Relaxed structures: SrCuO2

In SrCuO2, every Sr atom was replaced by Ca or Ba. Each began in the structure of SrCuO2, and the atoms and the lattice relaxed within its symmetry.

CaCuO2 (Cmcm), relaxed in PBE (VASP):
{"group": "Cmcm", "cell": {"a": 3.375, "b": 15.796, "c": 3.897}, "sites": [["Ca", "4c", 0, 0.3289, 0.25], ["Cu", "4c", 0, 0.0625, 0.25], ["O", "4c", 0, 0.0598, 0.75], ["O", "4c", 0, 0.1834, 0.25]]}

BaCuO2 (Cmcm), relaxed in PBE (VASP):
{"group": "Cmcm", "cell": {"a": 4.031, "b": 16.612, "c": 4.108}, "sites": [["Ba", "4c", 0, 0.3365, 0.25], ["Cu", "4c", 0, 0.061, 0.25], ["O", "4c", 0, 0.0525, 0.75], ["O", "4c", 0, 0.1753, 0.25]]}

CaCuO2 (Cmcm), held on the lattice of SrCuO2, relaxed in PBE (VASP):
{"group": "Cmcm", "cell": {"a": 3.658, "b": 16.241, "c": 3.988}, "sites": [["Ca", "4c", 0, 0.3294, 0.25], ["Cu", "4c", 0, 0.0626, 0.25], ["O", "4c", 0, 0.0587, 0.75], ["O", "4c", 0, 0.1827, 0.25]]}
